Relaxed structures: SrZn2Bi2

In SrZn2Bi2, every Zn atom was replaced by Mg or Cd. Each began in the structure of SrZn2Bi2, and the atoms and the lattice relaxed within its symmetry.

SrZn2Bi2 (P-3m1), relaxed in PBEsol (our DFT code):
{"group": "P-3m1", "cell": {"a": 4.604, "c": 7.743}, "sites": [["Bi", "2d", "1/3", "2/3", 0.2662], ["Sr", "1a", 0, 0, 0], ["Zn", "2d", "1/3", "2/3", 0.6328]]}

SrZn2Bi2 (P-3m1), relaxed in LDA (GPAW):
{"group": "P-3m1", "cell": {"a": 4.541, "c": 7.638}, "sites": [["Bi", "2d", "1/3", "2/3", 0.2671], ["Sr", "1a", 0, 0, 0], ["Zn", "2d", "1/3", "2/3", 0.634]]}

SrZn2Bi2 (P-3m1), relaxed in r2SCAN+SOC (our DFT code):
{"group": "P-3m1", "cell": {"a": 4.652, "c": 7.819}, "sites": [["Bi", "2d", "1/3", "2/3", 0.2673], ["Sr", "1a", 0, 0, 0], ["Zn", "2d", "1/3", "2/3", 0.6328]]}

SrZn2Bi2 (started in P-3m1), relaxed in HSE06 (our DFT code):
{"group": "C2/m", "cell": {"a": 8.049, "b": 4.647, "c": 7.883, "beta": 90.04}, "sites": [["Bi", "4i", 0.1668, 0.5, 0.2666], ["Sr", "2a", 0, 0, 0], ["Zn", "4i", 0.1664, 0.5, 0.6305]]}

SrZn2Bi2 (started in P-3m1), relaxed in HSE12s (our DFT code):
{"group": "C2/m", "cell": {"a": 8.057, "b": 4.652, "c": 7.894, "beta": 90.02}, "sites": [["Bi", "4i", 0.1668, 0.5, 0.2663], ["Sr", "2a", 0, 0, 0], ["Zn", "4i", 0.1665, 0.5, 0.6299]]}

SrMg2Bi2 (P-3m1), relaxed in BEEF-vdW (VASP):
{"group": "P-3m1", "cell": {"a": 4.883, "c": 8.105}, "sites": [["Bi", "2d", "1/3", "2/3", 0.253], ["Mg", "2d", "1/3", "2/3", 0.6234], ["Sr", "1a", 0, 0, 0]]}

SrMg2Bi2 (P-3m1), relaxed in r2SCAN+SOC (our DFT code):
{"group": "P-3m1", "cell": {"a": 4.811, "c": 7.986}, "sites": [["Bi", "2d", "1/3", "2/3", 0.2542], ["Mg", "2d", "1/3", "2/3", 0.6256], ["Sr", "1a", 0, 0, 0]]}

SrMg2Bi2 (P-3m1), relaxed in HSE06 (our DFT code):
{"group": "P-3m1", "cell": {"a": 4.814, "c": 7.982}, "sites": [["Bi", "2d", "1/3", "2/3", 0.2543], ["Mg", "2d", "1/3", "2/3", 0.626], ["Sr", "1a", 0, 0, 0]]}

SrMg2Bi2 (P-3m1), relaxed in HSE12s (our DFT code):
{"group": "P-3m1", "cell": {"a": 4.815, "c": 7.988}, "sites": [["Bi", "2d", "1/3", "2/3", 0.2547], ["Mg", "2d", "1/3", "2/3", 0.6261], ["Sr", "1a", 0, 0, 0]]}

SrCd2Bi2 (P-3m1), relaxed in LDA (GPAW):
{"group": "P-3m1", "cell": {"a": 4.749, "c": 7.749}, "sites": [["Bi", "2d", "1/3", "2/3", 0.2452], ["Cd", "2d", "1/3", "2/3", 0.6291], ["Sr", "1a", 0, 0, 0]]}

SrCd2Bi2 (started in P-3m1), relaxed in BEEF-vdW (VASP):
{"group": "C2/m", "cell": {"a": 8.619, "b": 4.977, "c": 8.104, "beta": 90.01}, "sites": [["Bi", "4i", 0.1666, 0.5, 0.7562], ["Cd", "4i", 0.1668, 0.5, 0.3715], ["Sr", "2a", 0, 0, 0]]}

SrCd2Bi2 (P-3m1), relaxed in r2SCAN+SOC (our DFT code):
{"group": "P-3m1", "cell": {"a": 4.875, "c": 7.966}, "sites": [["Bi", "2d", "1/3", "2/3", 0.246], ["Cd", "2d", "1/3", "2/3", 0.6283], ["Sr", "1a", 0, 0, 0]]}

SrCd2Bi2 (started in P-3m1), relaxed in HSE06 (our DFT code):
{"group": "C2/m", "cell": {"a": 8.423, "b": 4.864, "c": 7.999, "beta": 90.02}, "sites": [["Bi", "4i", 0.1668, 0.5, 0.2473], ["Cd", "4i", 0.1665, 0.5, 0.6283], ["Sr", "2a", 0, 0, 0]]}

SrCd2Bi2 (started in P-3m1), relaxed in HSE12s (our DFT code):
{"group": "C2/m", "cell": {"a": 8.423, "b": 4.865, "c": 8.013, "beta": 90.02}, "sites": [["Bi", "4i", 0.1661, 0.5, 0.7523], ["Cd", "4i", 0.1672, 0.5, 0.3719], ["Sr", "2a", 0, 0, 0]]}

SrCd2Bi2 (C2/m), held on the lattice of SrZn2Bi2, relaxed in r2SCAN (our DFT code):
{"group": "C2/m", "cell": {"a": 8.026, "b": 4.634, "c": 7.86, "beta": 90.03}, "sites": [["Bi", "4i", 0.1668, 0.5, 0.2417], ["Cd", "4i", 0.1665, 0.5, 0.6211], ["Sr", "2a", 0, 0, 0]]}

SrCd2Bi2 (C2/m), held on the lattice of SrZn2Bi2, relaxed in PBEsol (our DFT code):
{"group": "C2/m", "cell": {"a": 7.974, "b": 4.604, "c": 7.744, "beta": 90.03}, "sites": [["Bi", "4i", 0.1668, 0.5, 0.2392], ["Cd", "4i", 0.1665, 0.5, 0.6213], ["Sr", "2a", 0, 0, 0]]}

SrCd2Bi2 (C2/m), held on the lattice of SrZn2Bi2, relaxed in BEEF-vdW (VASP):
{"group": "C2/m", "cell": {"a": 8.244, "b": 4.759, "c": 7.973, "beta": 90.01}, "sites": [["Bi", "4i", 0.1667, 0.5, 0.239], ["Cd", "4i", 0.1666, 0.5, 0.6221], ["Sr", "2a", 0, 0, 0]]}

SrCd2Bi2 (C2/m), held on the lattice of SrZn2Bi2, relaxed in r2SCAN+SOC (our DFT code):
{"group": "C2/m", "cell": {"a": 8.057, "b": 4.652, "c": 7.82, "beta": 90.03}, "sites": [["Bi", "4i", 0.1668, 0.5, 0.2404], ["Cd", "4i", 0.1665, 0.5, 0.6217], ["Sr", "2a", 0, 0, 0]]}

SrCd2Bi2 (C2/m), held on the lattice of SrZn2Bi2, relaxed in HSE06 (our DFT code):
{"group": "C2/m", "cell": {"a": 8.05, "b": 4.647, "c": 7.883, "beta": 90.02}, "sites": [["Bi", "4i", 0.1667, 0.5, 0.2421], ["Cd", "4i", 0.1666, 0.5, 0.622], ["Sr", "2a", 0, 0, 0]]}

SrCd2Bi2 (C2/m), held on the lattice of SrZn2Bi2, relaxed in HSE12s (our DFT code):
{"group": "C2/m", "cell": {"a": 8.057, "b": 4.652, "c": 7.894, "beta": 90.01}, "sites": [["Bi", "4i", 0.1667, 0.5, 0.2426], ["Cd", "4i", 0.1666, 0.5, 0.6222], ["Sr", "2a", 0, 0, 0]]}

SrCd2Bi2 (C2/m), held on the lattice of SrZn2Bi2, relaxed in LDA (SIESTA):
{"group": "C2/m", "cell": {"a": 7.942, "b": 4.586, "c": 7.572, "beta": 90.02}, "sites": [["Bi", "4i", 0.1668, 0.5, 0.2363], ["Cd", "4i", 0.1665, 0.5, 0.6228], ["Sr", "2a", 0, 0, 0]]}
